Relaxed structures: ZrSnS2Se2

In ZrSnS2Se2, one S atom in 8 (next to 3 Zr) was replaced by As or Sb. All runs used one cell of 24 atoms, in which the atoms and the lattice relaxed.

ZrSnS2Se2 (P3m1), relaxed in rev-vdW-DF2 (VASP):
{"group": "P3m1", "cell": {"a": 3.741, "c": 11.986}, "sites": [["S", "1c", "2/3", "1/3", 0.129], ["S", "1c", "2/3", "1/3", 0.6212], ["Se", "1b", "1/3", "2/3", 0.3689], ["Se", "1b", "1/3", "2/3", 0.87], ["Sn", "1a", 0, 0, 0.0059], ["Zr", "1a", 0, 0, 0.505]]}

As substituting for S (next to 3 Zr) in ZrSnS2Se2 (P3m1), 1 in 8, relaxed in r2SCAN+D3(BJ) (VASP):
{"group": "P3m1", "cell": {"a": 7.493, "c": 11.836}, "sites": [["As", "1a", 0, 0, 0.3627], ["S", "1a", 0, 0, 0.8747], ["S", "3d", 0.0007, 0.5004, 0.8739], ["S", "3d", 0.5006, 0.0012, 0.3781], ["Se", "1b", "1/3", "2/3", 0.1301], ["Se", "1b", "1/3", "2/3", 0.632], ["Se", "3d", 0.3333, 0.1666, 0.6303], ["Se", "3d", 0.3337, 0.1669, 0.1307], ["Sn", "1c", "2/3", "1/3", 0.9948], ["Sn", "3d", 0.1666, 0.3332, 0.9962], ["Zr", "1c", "2/3", "1/3", 0.4931], ["Zr", "3d", 0.167, 0.3339, 0.495]]}

As substituting for S (next to 3 Zr) in ZrSnS2Se2 (P3m1), 1 in 8, relaxed in rev-vdW-DF2 (VASP):
{"group": "P3m1", "cell": {"a": 7.506, "c": 11.728}, "sites": [["As", "1a", 0, 0, 0.3591], ["S", "1a", 0, 0, 0.8707], ["S", "3d", 0.0015, 0.5007, 0.8694], ["S", "3d", 0.5007, 0.0015, 0.3767], ["Se", "1b", "1/3", "2/3", 0.1338], ["Se", "1b", "1/3", "2/3", 0.6346], ["Se", "3d", 0.333, 0.1665, 0.6333], ["Se", "3d", 0.3343, 0.1672, 0.1345], ["Sn", "1c", "2/3", "1/3", 0.9936], ["Sn", "3d", 0.1666, 0.3332, 0.9959], ["Zr", "1c", "2/3", "1/3", 0.4935], ["Zr", "3d", 0.1669, 0.3339, 0.4951]]}

Sb substituting for S (next to 3 Zr) in ZrSnS2Se2 (P3m1), 1 in 8, relaxed in r2SCAN+D3(BJ) (VASP):
{"group": "P3m1", "cell": {"a": 7.516, "c": 11.896}, "sites": [["S", "1a", 0, 0, 0.8775], ["S", "3d", 0.0044, 0.5022, 0.8746], ["S", "3d", 0.5005, 0.001, 0.3803], ["Sb", "1a", 0, 0, 0.3392], ["Se", "1b", "1/3", "2/3", 0.1309], ["Se", "1b", "1/3", "2/3", 0.6341], ["Se", "3d", 0.3318, 0.1659, 0.6296], ["Se", "3d", 0.3371, 0.1686, 0.1305], ["Sn", "1c", "2/3", "1/3", 0.9907], ["Sn", "3d", 0.1668, 0.3337, 0.9976], ["Zr", "1c", "2/3", "1/3", 0.4935], ["Zr", "3d", 0.1701, 0.3402, 0.4988]]}

Sb substituting for S (next to 3 Zr) in ZrSnS2Se2 (P3m1), 1 in 8, relaxed in rev-vdW-DF2 (VASP):
{"group": "P3m1", "cell": {"a": 7.529, "c": 11.785}, "sites": [["S", "1a", 0, 0, 0.874], ["S", "3d", 0.006, 0.503, 0.8703], ["S", "3d", 0.5005, 0.001, 0.3783], ["Sb", "1a", 0, 0, 0.3351], ["Se", "1b", "1/3", "2/3", 0.1353], ["Se", "1b", "1/3", "2/3", 0.6366], ["Se", "3d", 0.3313, 0.1657, 0.6319], ["Se", "3d", 0.3391, 0.1696, 0.1351], ["Sn", "1c", "2/3", "1/3", 0.9878], ["Sn", "3d", 0.1668, 0.3335, 0.9981], ["Zr", "1c", "2/3", "1/3", 0.4932], ["Zr", "3d", 0.1706, 0.3412, 0.4988]]}
